Relaxed structures: MoNi

The outermost plane of Mo on both faces of a (001) film of MoNi was replaced by Mn, Nb or W. The film has 8 atoms in its cell. They relaxed, at the in-plane lattice that an earlier step gave it.

A (001) film of MoNi, about 11 Å thick ({001} on the underlying tetragonal axes), relaxed in PBE (VASP):
8
Lattice="3.1397 0 0 0 3.1397 0 0 0 22.3491" pbc="T T F"
Mo 1.57 0 6.563
Ni 0 1.57 7.817
Ni 1.57 0 9.016
Mo 0 1.57 10.445
Mo 1.57 0 11.904
Ni 0 1.57 13.333
Ni 1.57 0 14.532
Mo 0 1.57 15.786

A (001) film of MoNi, about 11 Å thick ({001} on the underlying tetragonal axes), with Mn for the outermost Mo, spin-polarized, relaxed in PBE (VASP):
8
Lattice="3.1397 0 0 0 3.1397 0 0 0 22.2107" pbc="T T F"
Mn 1.57 0 6.532
Ni 0 1.57 7.721
Ni 1.57 0 9.058
Mo 0 1.57 10.346
Mo 1.57 0 11.865
Ni 0 1.57 13.153
Ni 1.57 0 14.49
Mn 0 1.57 15.678

A (001) film of MoNi, about 11 Å thick ({001} on the underlying tetragonal axes), with Nb for the outermost Mo, spin-polarized, relaxed in PBE (VASP):
8
Lattice="3.1397 0 0 0 3.1397 0 0 0 22.2107" pbc="T T F"
Nb 1.57 0 6.443
Ni 0 1.57 7.739
Ni 1.57 0 8.97
Mo 0 1.57 10.367
Mo 1.57 0 11.844
Ni 0 1.57 13.241
Ni 1.57 0 14.471
Nb 0 1.57 15.768

A (001) film of MoNi, about 11 Å thick ({001} on the underlying tetragonal axes), with W for the outermost Mo, spin-polarized, relaxed in PBE (VASP):
8
Lattice="3.1397 0 0 0 3.1397 0 0 0 22.2107" pbc="T T F"
W 1.57 0 6.496
Ni 0 1.57 7.728
Ni 1.57 0 8.942
Mo 0 1.57 10.379
Mo 1.57 0 11.832
Ni 0 1.57 13.269
Ni 1.57 0 14.482
W 0 1.57 15.715
